Relaxed structures: AuInBi

Films of AuInBi were cut with (10-10) or (11-20) faces. Each has the bulk's composition, and bare surfaces. Indices refer to the conventional cell of the ordered crystal (P63mc). The in-plane lattice was held at the bulk's, and all atoms relaxed.

AuInBi (P63mc), relaxed in r2SCAN:
{"group": "P6_3mc", "cell": {"a": 4.485, "c": 9.207}, "sites": [["Au", "2b", "1/3", "2/3", 0.0017], ["Bi", "2b", "1/3", "2/3", 0.3524], ["In", "2a", 0, 0, 0.1211]]}

The (10-10) surface of AuInBi (P63mc), 7.8 Å film, relaxed in r2SCAN:
12
Lattice="4.496 0 0 0 9.1557 0 0 0 19.481" pbc="T T F"
Bi 0 0.458 6.855
Au 0 3.194 7.141
Bi 0 5.913 7.828
In 2.248 8.872 8.65
In 2.248 3.326 8.661
Au 2.248 6.16 9.627
Au 0 1.583 9.854
In 0 4.294 10.831
In 0 7.903 10.82
Bi 2.248 1.335 11.653
Au 2.248 7.771 12.34
Bi 2.248 5.036 12.626

The (10-10) surface of AuInBi (P63mc), 7.8 Å film, relaxed in PBEsol:
12
Lattice="4.4901 0 0 0 8.9344 0 0 0 19.481" pbc="T T F"
Bi 0 0.43 6.855
Au 0 3.175 7.101
Bi 0 5.867 7.922
In 2.245 3.229 8.59
In 2.245 8.606 8.663
Au 0 1.473 9.748
Au 2.245 5.941 9.733
In 0 4.139 10.818
In 0 7.696 10.891
Bi 2.245 1.4 11.559
Au 2.245 7.642 12.38
Bi 2.245 4.898 12.626

The (11-20) surface of AuInBi (P63mc), 9.0 Å film, relaxed in r2SCAN:
24
Lattice="9.1557 0 0 0 7.7874 0 0 0 19.7352" pbc="T T F"
Au 8.055 0.505 7.042
Bi 5.405 1.704 7.005
In 8.038 3.395 6.952
In 3.46 4.392 6.952
Bi 0.827 6.083 7.005
Au 3.477 7.283 7.042
Bi 1.558 1.715 7.22
Bi 6.135 6.072 7.22
In 8.181 0.032 9.798
Au 5.842 1.98 9.757
Au 1.265 5.807 9.757
In 3.603 7.755 9.798
In 3.603 3.861 9.938
In 8.181 3.926 9.938
Au 1.265 1.913 9.978
Au 5.842 5.874 9.978
Bi 6.135 2.178 12.515
Bi 1.558 5.609 12.515
Bi 0.827 2.189 12.73
Au 3.477 3.389 12.693
Au 8.055 4.398 12.693
Bi 5.405 5.598 12.73
In 3.46 0.499 12.784
In 8.038 7.289 12.784
